Relaxed structures from a DFT study of Ru on B's site in BN (P63/mmc)

They can include metastable forms and reference structures, such as a clean host or a free molecule. Learned potentials proposed many of the starting structures, and made any amorphous part.

A periodic cell (B47N48Ru, charge -2, atomic moments summing to 0.8 μB), relaxed in r2SCAN+rVV10:
96
Lattice="3.7508 -6.4965 6.5286 -7.5016 0 6.5286 -5.001 -8.662 0" pbc="T T T"
Ru -4.56 -7.519 0.695
N -6.326 -7.987 1.6
B -3.742 -5.019 1.64
B -1.258 -5.039 1.711
N -3.749 -3.575 1.724
N -1.248 -3.587 1.699
B -2.507 -2.871 1.745
B 0.003 -2.859 1.708
B -2.543 -7.238 1.825
N -2.495 -5.748 1.795
N -2.523 -1.445 1.761
N 0.007 -1.422 1.816
B -1.279 -0.706 1.754
B -3.713 -9.356 1.96
N -3.594 -8.012 2.539
B -3.761 -7.945 4.181
N -5.024 -7.225 4.617
N -3.765 -9.411 4.663
B -6.245 -7.944 4.732
N -2.496 -7.225 4.683
B -5.013 -5.812 4.74
B -4.998 -10.115 4.787
B -2.531 -10.111 4.775
N -6.26 -9.399 4.792
N -1.262 -9.399 4.776
B -1.275 -7.947 4.791
N -7.506 -7.232 4.84
B -7.508 -5.794 4.836
B -2.507 -5.807 4.792
N -6.261 -5.07 4.843
N -3.76 -5.074 4.791
B -3.763 -12.287 4.914
N -5.01 -11.567 4.903
N -2.515 -11.561 4.876
B -7.505 -10.119 4.874
N -8.759 -9.401 4.925
B -8.754 -7.949 4.894
N -0.009 -7.237 4.906
B -0.014 -5.795 4.926
N -1.257 -5.07 4.918
N 1.236 -5.071 4.94
B -6.258 -3.634 4.877
B -3.757 -3.638 4.861
B -1.257 -3.628 4.912
N -5.007 -2.911 4.896
N -2.508 -2.906 4.896
B -5.009 -1.466 4.947
N -1.193 -12.181 7.884
N -3.739 -12.263 8.018
B -2.459 -11.557 8.004
B -3.743 -13.719 8.117
N -6.245 -12.255 8.1
B -7.491 -11.532 8.091
B -4.979 -11.541 8.061
N -7.49 -10.091 8.074
N -4.993 -10.091 8.067
N -2.495 -10.091 8.13
B -8.742 -9.365 8.13
B -6.242 -9.369 8.066
B -3.74 -9.372 8.103
N -8.748 -7.929 8.124
N -6.25 -7.924 8.079
N -3.754 -7.924 8.129
B -7.513 -7.206 8.109
B -5.002 -7.203 8.101
N -5.004 -5.756 8.12
N -2.511 -5.756 8.145
B -6.256 -5.034 8.148
B -3.754 -5.035 8.117
N -3.744 -3.593 8.101
B -4.995 -2.865 8.137
N -9.986 -10.097 8.185
B -1.251 -9.364 8.189
N -1.262 -7.919 8.194
B -2.507 -7.2 8.152
B -0.009 -7.201 8.229
N -7.5 -5.757 8.169
N -0.024 -5.76 8.196
B -1.257 -5.038 8.151
N -6.248 -3.59 8.175
N -6.239 -13.72 11.43
B -8.767 -12.271 11.444
B -6.255 -12.291 11.39
N -7.51 -11.564 11.378
N -5.007 -11.561 11.37
B -7.52 -10.121 11.36
B -5.011 -10.123 11.392
N -6.263 -9.401 11.391
N -3.76 -9.404 11.418
B -6.263 -7.957 11.436
N -8.774 -13.719 11.521
B -3.753 -7.961 11.47
N -2.508 -7.252 11.529
N -5.011 -7.24 11.467
B -5.02 -5.792 11.504
B -7.485 -14.445 11.705

A periodic cell (B47N48Ru, charge -3), relaxed in r2SCAN+rVV10:
96
Lattice="3.7508 -6.4965 6.5286 -7.5016 0 6.5286 -5.001 -8.662 0" pbc="T T T"
Ru -4.445 -7.356 0.818
B -1.259 -0.77 1.638
B -3.774 -9.276 1.692
B -1.277 -5.094 1.717
N -3.76 -3.61 1.74
N -1.263 -3.648 1.697
B -2.512 -2.916 1.721
B -0.009 -2.899 1.711
N -2.524 -1.486 1.706
N -0.015 -1.482 1.773
N -2.52 -5.82 1.86
B -3.794 -5.058 1.873
B -2.507 -7.305 1.977
N -5.032 -5.691 1.953
N -3.588 -8.065 2.612
B -3.754 -7.916 4.207
N -5.014 -7.173 4.649
N -3.755 -9.357 4.742
N -2.488 -7.169 4.711
B -5.003 -5.755 4.745
B -4.989 -10.055 4.823
N -6.252 -9.338 4.81
N -1.252 -9.337 4.839
B -6.238 -7.882 4.762
B -1.264 -7.885 4.829
B -2.499 -5.751 4.825
N -3.747 -5.014 4.823
N -5.003 -11.508 4.948
B -7.499 -10.052 4.879
B -2.522 -10.053 4.853
N -8.749 -9.337 4.927
N -7.5 -7.17 4.87
N 0.004 -7.172 4.937
B -7.499 -5.732 4.87
N -6.251 -5.012 4.867
N -1.248 -5.009 4.941
B -6.248 -3.574 4.865
B -3.749 -3.577 4.864
B -1.249 -3.566 4.934
N -4.996 -2.853 4.853
N -2.499 -2.843 4.901
B -5.008 -1.403 4.902
B -3.751 -12.222 4.98
N -2.505 -11.499 4.984
B -8.757 -7.883 4.954
B 0.001 -5.73 4.952
N 1.249 -5.007 4.982
B -1.257 -12.224 5.069
B 2.501 -5.73 5.055
N -2.519 -14.539 7.924
B -3.696 -13.764 8.082
N -6.25 -12.304 8.13
N -3.746 -12.302 8.12
B -7.5 -11.583 8.115
B -4.986 -11.591 8.121
N -10.007 -10.12 8.08
N -7.495 -10.143 8.1
N -5.004 -10.136 8.124
B -8.759 -9.425 8.123
B -6.251 -9.418 8.104
B -3.761 -9.396 8.138
N -6.254 -7.971 8.098
N -3.764 -7.953 8.131
B -7.514 -7.256 8.147
B -5.011 -7.24 8.11
N -5.01 -5.797 8.133
B -3.756 -5.073 8.138
N -3.757 -3.632 8.126
B -5.014 -2.883 8.12
N -2.522 -10.097 8.202
B -1.263 -9.397 8.219
N -8.738 -7.984 8.201
N -1.265 -7.954 8.18
B -2.511 -7.237 8.159
B -0.005 -7.245 8.197
N -7.513 -5.806 8.184
N -2.505 -5.794 8.157
N 0.008 -5.805 8.179
B -6.265 -5.073 8.157
B -1.239 -5.086 8.167
N -6.258 -3.636 8.175
B -2.493 -11.556 8.267
N -5.001 -11.503 11.416
B -7.508 -10.06 11.433
B -5 -10.063 11.41
N -6.25 -9.336 11.42
N -3.75 -9.348 11.394
B -3.732 -7.898 11.439
N -2.495 -7.203 11.449
B -6.249 -12.24 11.502
N -7.501 -11.499 11.507
B -6.245 -7.89 11.458
N -4.995 -7.174 11.48
N -6.237 -13.663 11.586
N -8.763 -13.661 11.684
B -7.488 -14.448 11.942

A periodic cell (B47N48Ru, charge -3, atomic moments summing to 1.6 μB), relaxed in r2SCAN+rVV10:
96
Lattice="3.7508 -6.4965 6.5286 -7.5016 0 6.5286 -5.001 -8.662 0" pbc="T T T"
B -3.76 -9.358 1.608
N -3.654 -7.972 1.571
N -3.789 -3.615 1.592
B -2.553 -2.904 1.624
B -0.038 -2.871 1.62
N -2.555 -1.465 1.644
N -0.031 -1.435 1.565
B -1.305 -0.698 1.591
B -2.485 -7.241 1.744
B -1.288 -5.06 1.73
N -1.28 -3.611 1.657
B -3.841 -5.091 1.818
N -2.503 -5.785 1.852
N -5.029 -5.579 2.577
B -5.003 -5.781 4.17
N -4.999 -7.243 4.624
B -3.768 -7.94 4.74
N -6.257 -5.054 4.704
N -3.733 -5.057 4.684
B -6.229 -7.94 4.751
N -7.494 -7.224 4.811
N -2.498 -7.225 4.797
B -7.481 -5.77 4.802
B -2.51 -5.773 4.79
B -6.246 -3.639 4.81
B -3.742 -3.641 4.801
N -4.993 -2.898 4.813
B -3.74 -12.264 4.938
N -5 -11.554 4.91
N -2.513 -11.538 4.939
B -7.493 -10.114 4.9
B -4.998 -10.109 4.875
B -2.506 -10.111 4.908
N -8.746 -9.392 4.906
N -6.249 -9.392 4.877
N -3.753 -9.387 4.856
N -1.246 -9.385 4.924
B -8.739 -7.94 4.891
B -1.255 -7.944 4.886
N 0.005 -7.221 4.93
B 0.006 -5.775 4.939
N -1.244 -5.058 4.918
B -1.246 -3.616 4.912
N -2.495 -2.896 4.91
B -4.991 -1.462 4.893
N 1.254 -5.055 4.955
B -1.245 -12.238 5.284
Ru -1.274 -13.141 7.274
N -2.655 -14.469 8.091
N -2.535 -10.115 8.114
B -3.767 -9.409 8.127
B -1.288 -9.403 8.108
N -3.783 -7.953 8.105
N -1.298 -7.951 8.114
B -5.021 -7.227 8.135
B -2.538 -7.233 8.118
N -6.293 -12.287 8.226
B -7.53 -11.564 8.208
N -10.01 -10.127 8.219
N -7.517 -10.122 8.212
N -5.029 -10.121 8.199
B -8.765 -9.396 8.236
B -6.266 -9.4 8.193
N -6.259 -7.953 8.177
B -7.501 -7.226 8.226
B -0.049 -7.235 8.181
N -7.521 -5.78 8.208
N -5.037 -5.781 8.156
N -2.557 -5.788 8.159
B -6.285 -5.052 8.167
B -3.793 -5.062 8.156
B -1.311 -5.068 8.225
N -6.282 -3.609 8.168
N -3.781 -3.623 8.184
B -5.027 -2.893 8.196
B -3.826 -13.745 8.269
B -5.023 -11.573 8.275
B -2.471 -11.597 8.346
N -8.72 -7.957 8.283
N -0.092 -5.797 8.267
N -3.808 -12.291 8.388
N -4.991 -11.549 11.443
B -4.991 -10.11 11.449
N -3.742 -9.388 11.444
B -7.486 -14.446 11.534
N -6.239 -13.717 11.473
B -6.245 -12.262 11.474
N -7.476 -11.535 11.487
B -7.492 -10.111 11.469
N -6.24 -9.38 11.45
B -6.246 -7.943 11.474
B -3.741 -7.95 11.483
N -4.993 -7.225 11.496
N -2.489 -7.229 11.472
B -4.996 -5.78 11.545
N -8.741 -13.731 11.591

A periodic cell (B99N100Ru, charge -1), relaxed in r2SCAN+rVV10:
200
Lattice="12.5026 0 0 6.2513 10.8276 0 0 0 13.0573" pbc="T T T"
N 11.211 0.699 1.198
N 8.734 0.725 1.409
B 10.007 1.435 1.368
N 16.25 9.369 1.408
B 15.008 10.107 1.438
B 17.5 10.116 1.368
B 7.495 1.445 1.525
B 16.25 7.935 1.516
N 13.758 9.388 1.527
N 6.246 0.723 1.576
N 7.496 2.89 1.566
N 10.004 2.888 1.568
B 6.244 3.607 1.63
B 8.758 3.605 1.577
N 6.251 5.052 1.637
N 8.751 5.054 1.6
N 11.247 5.075 1.582
B 4.998 5.771 1.628
B 7.503 5.777 1.613
B 10.002 5.782 1.567
B 12.505 5.777 1.628
N 4.998 7.214 1.562
N 7.504 7.219 1.599
N 10.011 7.223 1.558
N 12.511 7.224 1.58
N 15.001 7.212 1.575
B 6.25 7.947 1.574
B 8.76 7.938 1.568
B 11.262 7.944 1.569
B 13.758 7.945 1.561
N 6.254 9.384 1.569
N 8.771 9.369 1.585
N 11.26 9.386 1.583
B 10.007 10.108 1.629
B 12.506 10.107 1.564
N 3.75 0.72 1.703
B 4.992 1.441 1.655
N 4.992 2.886 1.687
B 11.255 3.632 1.746
N 3.748 5.046 1.687
N 13.75 5.054 1.701
B 14.997 5.766 1.659
B 7.523 10.095 1.748
B 3.728 3.596 1.768
B 2.48 1.417 1.945
N 2.486 2.879 1.938
B 13.719 3.605 1.943
N 1.327 0.618 2.151
N 12.452 3.005 2.151
Ru 12.09 1.205 2.907
B 8.758 0.729 4.843
B 13.758 9.387 4.839
B 16.263 9.387 4.841
N 15.01 10.11 4.822
B 6.253 0.722 4.876
B 11.281 0.739 4.874
N 5.004 1.444 4.93
N 7.502 1.444 4.864
N 10.003 1.459 4.886
B 5.002 2.887 4.931
B 7.5 2.887 4.89
N 6.251 3.61 4.905
N 8.748 3.613 4.924
B 3.75 5.054 4.931
B 6.25 5.053 4.903
B 8.75 5.054 4.919
N 5 5.774 4.904
N 7.5 5.774 4.909
N 9.999 5.776 4.926
N 12.501 5.777 4.95
N 15.004 5.778 4.927
B 5 7.218 4.888
B 7.501 7.217 4.918
B 10.001 7.218 4.907
B 12.502 7.218 4.892
B 15.003 7.22 4.875
N 6.252 7.936 4.923
N 8.752 7.937 4.926
N 11.252 7.941 4.893
N 13.753 7.943 4.862
N 16.254 7.941 4.861
B 11.252 9.385 4.893
N 10.003 10.104 4.949
N 12.504 10.105 4.864
N 17.517 10.1 4.884
B 3.755 0.721 4.973
B 2.506 2.89 5.031
B 10.001 2.897 4.957
N 3.755 3.612 4.977
B 11.251 5.053 4.973
B 13.754 5.057 4.975
B 6.259 9.379 4.957
B 8.75 9.383 4.971
B 1.269 0.724 5.073
N 2.516 1.447 5.063
B 12.513 2.903 5.072
N 11.249 3.618 5.052
N 13.763 3.62 5.062
N 7.507 10.1 5.053
N 12.532 1.461 5.172
N 8.752 0.722 8.142
B 16.254 7.941 8.149
N 13.753 9.384 8.14
N 16.254 9.384 8.141
B 15.004 10.106 8.139
N 1.251 0.722 8.215
N 3.752 0.722 8.199
N 6.252 0.722 8.156
N 11.252 0.722 8.177
B 2.5 1.443 8.212
B 5.001 1.443 8.179
B 7.502 1.443 8.151
B 10.004 1.443 8.165
B 12.502 1.443 8.203
N 2.501 2.888 8.217
N 5.001 2.887 8.182
N 7.502 2.888 8.158
N 10.002 2.888 8.176
N 12.503 2.888 8.215
B 3.75 3.609 8.194
B 6.252 3.609 8.167
B 8.753 3.609 8.166
B 11.253 3.609 8.193
B 13.752 3.609 8.212
N 3.751 5.053 8.18
N 6.252 5.053 8.165
N 8.752 5.053 8.169
N 11.253 5.054 8.192
N 13.753 5.053 8.198
B 5.001 5.775 8.166
B 7.502 5.775 8.166
B 10.003 5.775 8.178
B 12.503 5.775 8.187
B 15.003 5.775 8.178
N 5.001 7.218 8.155
N 7.502 7.218 8.168
N 10.003 7.219 8.174
N 12.503 7.219 8.167
N 15.003 7.219 8.154
B 6.252 7.941 8.164
B 8.752 7.941 8.176
B 11.253 7.94 8.169
B 13.753 7.941 8.153
N 6.252 9.384 8.174
N 8.753 9.384 8.19
N 11.253 9.384 8.167
B 7.502 10.106 8.192
B 10.002 10.106 8.186
B 12.503 10.106 8.153
B 17.504 10.107 8.164
B 1.246 0.722 11.447
B 6.25 0.72 11.405
B 8.751 0.721 11.368
B 11.254 0.722 11.415
N 5 1.442 11.436
N 7.498 1.443 11.379
N 9.999 1.443 11.371
N 12.504 1.443 11.405
B 4.998 2.886 11.445
B 7.501 2.887 11.406
B 10.003 2.884 11.406
B 12.501 2.881 11.448
N 6.249 3.606 11.423
N 8.751 3.608 11.403
N 11.251 3.608 11.431
B 6.249 5.05 11.426
B 11.251 5.05 11.441
B 3.749 5.05 11.446
B 8.75 5.051 11.421
N 4.999 5.772 11.422
N 7.499 5.772 11.418
N 10 5.773 11.423
N 12.502 5.773 11.436
N 15.002 5.773 11.436
B 5 7.216 11.402
B 7.499 7.216 11.419
B 10 7.217 11.425
B 12.502 7.216 11.418
B 15.003 7.216 11.404
N 6.25 7.938 11.4
N 8.749 7.937 11.421
N 11.251 7.938 11.413
N 13.752 7.938 11.392
N 16.252 7.938 11.376
B 6.25 9.384 11.405
B 8.749 9.383 11.437
B 11.249 9.382 11.417
B 13.752 9.383 11.381
B 16.255 9.383 11.368
N 7.501 10.104 11.428
N 10 10.105 11.434
N 12.5 10.103 11.392
N 15.002 10.104 11.354
N 17.503 10.103 11.37
B 3.748 0.721 11.458
N 2.499 1.441 11.47
B 2.497 2.884 11.476
N 3.748 3.607 11.462
N 13.751 3.607 11.469
B 13.752 5.049 11.457

A periodic cell (B99N100Ru, charge +1), relaxed in r2SCAN+rVV10:
200
Lattice="12.5026 0 0 6.2513 10.8276 0 0 0 13.0573" pbc="T T T"
Ru 12.501 1.444 0.386
N 1.361 0.658 1.409
N 11.14 0.658 1.412
N 12.501 3.017 1.409
B 2.544 1.447 1.587
B 9.956 1.446 1.59
N 2.505 2.892 1.579
N 9.997 2.891 1.58
B 8.743 3.615 1.649
B 11.228 3.649 1.59
B 13.775 3.648 1.588
N 6.253 5.053 1.643
B 6.25 7.931 1.648
N 6.25 9.378 1.576
B 7.522 10.067 1.587
B 17.482 10.067 1.588
N 3.772 0.72 1.706
N 6.25 0.721 1.711
N 8.728 0.718 1.709
B 5.013 1.448 1.705
B 7.489 1.446 1.706
N 5.003 2.89 1.667
N 7.499 2.889 1.667
B 3.759 3.615 1.651
B 6.252 3.612 1.661
N 3.754 5.056 1.668
N 8.75 5.055 1.665
N 11.244 5.076 1.709
N 13.76 5.075 1.705
B 5.005 5.773 1.662
B 7.5 5.774 1.659
B 9.994 5.786 1.704
B 12.502 5.789 1.717
B 15.012 5.784 1.708
N 5.001 7.215 1.667
N 7.501 7.216 1.664
N 10.002 7.22 1.709
N 12.502 7.225 1.713
N 15.003 7.219 1.714
B 8.755 7.929 1.703
B 11.252 7.942 1.714
B 13.753 7.941 1.718
B 16.25 7.928 1.708
N 8.765 9.367 1.708
N 11.254 9.383 1.711
N 13.747 9.381 1.714
N 16.238 9.367 1.706
B 10.011 10.101 1.714
B 12.501 10.106 1.715
B 14.991 10.099 1.718
B 1.251 0.723 4.867
B 3.752 0.722 4.901
B 6.252 0.723 4.919
B 8.752 0.723 4.901
B 11.254 0.723 4.867
N 2.501 1.444 4.878
N 5.002 1.444 4.911
N 7.502 1.444 4.911
N 10.003 1.444 4.878
N 12.503 1.444 4.855
B 2.502 2.888 4.887
B 5.002 2.888 4.908
B 7.502 2.888 4.907
B 10.003 2.888 4.886
B 12.504 2.887 4.867
N 3.752 3.61 4.9
N 6.252 3.61 4.909
N 8.753 3.61 4.899
N 11.253 3.609 4.879
N 13.754 3.61 4.88
B 3.752 5.053 4.909
B 6.252 5.054 4.909
B 8.752 5.054 4.907
B 11.253 5.053 4.902
B 13.754 5.054 4.902
N 5.002 5.775 4.91
N 7.502 5.776 4.909
N 10.003 5.775 4.911
N 12.503 5.775 4.912
N 15.004 5.775 4.913
B 5.002 7.219 4.909
B 7.502 7.219 4.908
B 10.003 7.219 4.919
B 12.504 7.219 4.925
B 15.004 7.219 4.921
N 6.252 7.941 4.9
N 8.753 7.941 4.911
N 11.253 7.941 4.926
N 13.754 7.941 4.927
N 16.254 7.941 4.913
B 6.252 9.385 4.887
B 8.753 9.384 4.901
B 11.254 9.384 4.924
B 13.754 9.384 4.925
B 16.254 9.384 4.902
N 7.503 10.106 4.878
N 10.003 10.106 4.911
N 12.503 10.106 4.926
N 15.004 10.107 4.912
N 17.504 10.106 4.879
N 1.25 0.722 8.129
N 3.751 0.722 8.136
N 6.252 0.722 8.147
N 8.752 0.722 8.135
N 11.253 0.722 8.129
B 2.503 1.444 8.122
B 5.002 1.444 8.139
B 7.501 1.444 8.139
B 10 1.444 8.122
B 12.503 1.444 8.11
N 2.501 2.888 8.129
N 5.001 2.888 8.144
N 7.502 2.888 8.144
N 10.002 2.888 8.128
N 12.503 2.887 8.129
B 3.753 3.61 8.135
B 6.252 3.61 8.144
B 8.75 3.61 8.134
B 11.251 3.611 8.122
B 13.755 3.611 8.122
N 3.751 5.053 8.145
N 8.752 5.053 8.144
N 11.253 5.053 8.136
N 13.753 5.053 8.137
B 5.002 5.775 8.145
B 7.501 5.775 8.144
B 10.002 5.776 8.139
B 12.503 5.776 8.136
B 15.004 5.776 8.14
N 5.001 7.219 8.145
N 7.502 7.219 8.144
N 10.003 7.219 8.147
N 15.003 7.219 8.149
B 6.252 7.939 8.135
B 8.752 7.939 8.139
B 11.253 7.941 8.147
B 13.753 7.941 8.147
B 16.253 7.939 8.14
N 6.252 9.384 8.129
N 8.752 9.384 8.136
N 16.254 9.384 8.137
B 7.502 10.104 8.122
B 10.003 10.105 8.136
B 12.503 10.106 8.147
B 15.002 10.105 8.136
B 17.503 10.104 8.122
N 6.252 5.053 8.15
N 12.503 7.219 8.15
N 11.253 9.384 8.15
N 13.753 9.384 8.151
B 1.288 0.7 11.263
B 11.214 0.7 11.263
N 2.506 1.446 11.297
N 9.996 1.446 11.297
N 12.503 1.444 11.311
B 2.513 2.895 11.313
B 9.99 2.895 11.312
B 12.503 2.931 11.263
N 11.248 3.614 11.298
N 13.757 3.613 11.298
B 6.252 9.37 11.313
N 7.503 10.1 11.298
N 17.502 10.1 11.298
B 3.763 0.718 11.366
B 6.252 0.72 11.426
B 8.74 0.718 11.366
N 5.002 1.443 11.409
N 7.501 1.443 11.409
B 5.005 2.887 11.402
B 7.498 2.887 11.401
N 3.753 3.611 11.378
N 6.252 3.61 11.421
N 8.75 3.611 11.377
B 3.752 5.057 11.403
B 6.252 5.053 11.42
B 8.751 5.057 11.402
B 11.25 5.065 11.366
B 13.755 5.065 11.367
N 5.001 5.775 11.422
N 7.502 5.775 11.422
N 10.002 5.776 11.409
N 12.503 5.775 11.399
N 15.003 5.776 11.411
B 4.999 7.216 11.403
B 7.505 7.216 11.403
B 10.004 7.22 11.426
B 12.503 7.222 11.436
B 15.001 7.22 11.428
N 6.252 7.938 11.379
N 8.753 7.94 11.41
N 11.253 7.941 11.446
N 13.753 7.941 11.447
N 16.252 7.94 11.412
B 8.761 9.376 11.367
B 11.255 9.383 11.436
B 13.75 9.383 11.437
B 16.244 9.376 11.368
N 10.002 10.106 11.4
N 12.503 10.106 11.446
N 15.003 10.106 11.4

A periodic cell (B99N100Ru, charge -3), relaxed in r2SCAN+rVV10:
200
Lattice="12.5026 0 0 6.2513 10.8276 0 0 0 13.0573" pbc="T T T"
Ru 12.292 1.961 0.791
N 1.299 0.738 1.358
N 13.707 5.029 1.486
B 14.945 5.735 1.536
N 12.472 7.216 1.547
N 14.963 7.192 1.549
B 7.463 10.162 1.529
N 6.23 0.714 1.646
B 2.495 1.443 1.602
B 6.233 3.604 1.64
N 3.723 5.045 1.603
N 6.229 5.051 1.624
B 4.967 5.767 1.607
B 7.481 5.775 1.621
B 9.985 5.774 1.623
B 12.482 5.763 1.559
N 4.973 7.211 1.599
N 7.476 7.22 1.595
N 9.972 7.225 1.592
B 11.227 7.936 1.586
B 13.722 7.926 1.559
B 16.21 7.916 1.598
B 6.223 7.957 1.589
B 8.723 7.956 1.608
N 6.219 9.389 1.581
N 8.724 9.394 1.621
N 11.229 9.378 1.614
N 13.719 9.37 1.601
B 9.978 10.106 1.636
B 12.477 10.098 1.621
N 3.756 0.712 1.678
N 8.698 0.705 1.718
B 4.985 1.44 1.669
B 7.476 1.435 1.672
N 2.488 2.876 1.731
N 4.986 2.884 1.655
N 7.487 2.884 1.66
B 13.621 3.515 1.651
B 3.707 3.594 1.671
B 8.751 3.599 1.71
N 8.73 5.05 1.653
N 11.223 5.066 1.657
N 16.201 9.345 1.66
B 14.97 10.09 1.664
B 17.45 10.105 1.738
B 9.976 1.394 1.876
N 9.993 2.879 1.869
N 11.143 0.641 1.977
B 11.271 3.631 1.98
N 12.489 3.076 2.579
B 12.517 2.887 4.174
N 12.517 1.429 4.642
N 11.252 3.614 4.713
N 13.78 3.616 4.673
B 1.241 0.733 4.751
B 11.285 0.731 4.753
N 2.512 1.444 4.784
B 2.497 2.898 4.769
B 10.032 2.897 4.836
B 11.262 5.031 4.804
B 13.767 5.03 4.774
N 12.514 5.773 4.791
B 12.513 7.207 4.848
B 3.75 0.73 4.85
B 6.262 0.727 4.908
B 8.775 0.73 4.896
N 5.011 1.446 4.903
N 7.513 1.447 4.932
N 10.015 1.446 4.851
B 5.007 2.892 4.911
B 7.517 2.892 4.94
N 3.764 3.613 4.9
N 6.262 3.612 4.942
N 8.761 3.613 4.949
B 3.759 5.052 4.898
B 6.261 5.055 4.93
B 8.765 5.053 4.931
N 5.013 5.777 4.926
N 7.511 5.777 4.937
N 10.011 5.777 4.918
N 15.016 5.777 4.889
B 5.011 7.22 4.917
B 7.511 7.221 4.919
B 10.012 7.215 4.903
B 15.014 7.215 4.894
N 6.261 7.94 4.92
N 8.761 7.941 4.918
N 11.263 7.94 4.885
N 13.763 7.941 4.882
N 16.264 7.941 4.922
B 6.261 9.39 4.887
B 8.756 9.389 4.886
B 11.26 9.385 4.885
B 13.766 9.385 4.894
B 16.271 9.39 4.907
N 7.512 10.104 4.876
N 10.012 10.107 4.885
N 12.513 10.108 4.897
N 15.014 10.108 4.911
N 17.516 10.104 4.902
N 1.24 0.724 8.149
N 3.741 0.724 8.145
B 2.488 1.448 8.141
B 4.99 1.446 8.148
N 2.491 2.889 8.135
N 4.992 2.889 8.148
N 12.493 2.889 8.149
B 3.738 3.61 8.139
B 13.74 3.61 8.139
N 3.741 5.055 8.141
N 11.243 5.055 8.145
N 13.743 5.055 8.132
B 9.995 5.775 8.15
B 12.493 5.774 8.137
B 14.991 5.775 8.137
N 9.993 7.221 8.149
N 12.493 7.221 8.138
N 14.993 7.221 8.142
B 11.244 7.942 8.144
B 13.743 7.941 8.143
N 11.243 9.386 8.147
B 9.992 10.109 8.147
B 12.493 10.108 8.149
N 6.242 0.724 8.153
N 8.742 0.724 8.162
N 11.243 0.724 8.165
B 7.493 1.446 8.159
B 9.995 1.447 8.163
B 12.492 1.45 8.15
N 7.492 2.889 8.161
N 9.993 2.889 8.161
B 6.242 3.61 8.155
B 8.745 3.61 8.159
B 11.246 3.609 8.152
N 6.242 5.055 8.156
N 8.742 5.055 8.157
B 4.99 5.776 8.15
B 7.493 5.776 8.157
N 4.992 7.221 8.155
N 7.492 7.221 8.157
B 6.241 7.944 8.157
B 8.743 7.943 8.152
B 16.243 7.943 8.152
N 6.242 9.386 8.16
N 8.742 9.386 8.152
N 13.743 9.386 8.15
N 16.244 9.386 8.16
B 7.491 10.111 8.152
B 14.994 10.109 8.157
B 17.494 10.111 8.161
B 3.752 0.729 11.434
B 6.26 0.725 11.423
N 5.01 1.446 11.41
N 7.509 1.445 11.426
B 2.503 2.906 11.438
B 5.01 2.892 11.4
B 7.514 2.889 11.418
N 3.77 3.615 11.371
N 6.263 3.611 11.398
N 8.759 3.612 11.413
B 13.771 5.044 11.425
B 3.762 5.056 11.377
B 6.261 5.055 11.399
B 8.762 5.054 11.409
N 5.015 5.778 11.384
N 7.51 5.777 11.396
N 10.006 5.779 11.401
N 12.512 5.777 11.435
N 15.021 5.783 11.356
B 5.011 7.221 11.409
B 7.509 7.22 11.408
B 10.01 7.217 11.4
B 12.512 7.21 11.412
B 15.015 7.218 11.389
N 6.261 7.941 11.416
N 8.759 7.941 11.396
N 11.259 7.942 11.398
N 13.762 7.942 11.393
N 16.265 7.942 11.405
B 8.758 9.387 11.427
B 11.259 9.384 11.414
B 13.764 9.384 11.423
N 10.01 10.108 11.419
N 12.51 10.106 11.415
N 15.011 10.106 11.448
B 1.263 0.725 11.547
B 8.769 0.729 11.471
N 2.512 1.45 11.458
N 10.005 1.447 11.515
B 10.025 2.9 11.499
N 13.787 3.629 11.468
B 11.26 5.04 11.473
B 6.258 9.387 11.474
B 16.267 9.387 11.464
N 7.511 10.104 11.455
N 17.512 10.1 11.508
B 11.271 0.726 11.617
N 12.516 1.433 11.638
N 11.251 3.622 11.569
B 12.551 2.919 11.937
